Orthorhombic LiGaS2 from first principles

The starting structure is that of GeS (Pnma), with Ge replaced by equal parts of Li and Ga in one ordered arrangement.

How was it computed?
We optimised the atoms and lattice with plane-wave PBEsol in GPAW, keeping the symmetry. We then ran the hybrid HSE06@PBE (GPAW) on the result. For comparison we relaxed it with the machine-learned potential MACE-MPA-0+D3(BJ).

Computing times, on virtual CPUs of a shared server
Method | k-points | One run
PBEsol (GPAW) | 7×3×5 | 28 s on 2 CPUs
r2SCAN (GPAW) | 7×3×5 | 76 s on 2 CPUs
HSE06@PBE (GPAW) | 4×2×3 | 40 s on 2 CPUs
MACE-MPA-0+D3(BJ) | n/a | under 1 s on 1 CPU
One run is the wall time to compute the 8-atom cell from scratch, at fixed geometry with those k-points, plus any analysis of its bands, orbitals and charges, which differs between methods.

The formation energy's elemental references include the S8 molecule.

What does the calculation predict?
Property | PBEsol | HSE06@PBE | MACE-MPA-0+D3(BJ)
Band gap (eV) | 1.44 | 2.57 | n/a
Formation energy (eV/atom) | −0.942 | n/a | −1.045
Volume per atom (Å³) | 20.27 | n/a | 19.66
Bulk modulus (GPa) | 43 | n/a | 52
Harmonic-mean electron mass (m_e) | 0.300 | n/a | n/a

In PBEsol the gap is indirect; the valence edge is mainly S p; the conduction edge is mainly Ga s, S s and S p.

What has been measured?
A sample of this composition has been made, with a cell that fits Pna21 (quoted by Vu et al., 2020).

What is known of its stability?
At 0 K, PBEsol finds no imaginary vibration at the zone centre.

Where are the atoms?
The crystal is orthorhombic (Pmn21). Its primitive cell in fractional coordinates:
a, b, c = 3.803, 7.95, 5.362 Å; α, β, γ = 90°, 90°, 90°
Li 0 0.8846 0.3879
Li 0.5 0.1154 0.8879
S 0 0.1345 0.1403
S 0.5 0.3819 0.6192
S 0.5 0.8655 0.6403
S 0 0.6181 0.1192
Ga 0.5 0.6316 0.8526
Ga 0 0.3684 0.3526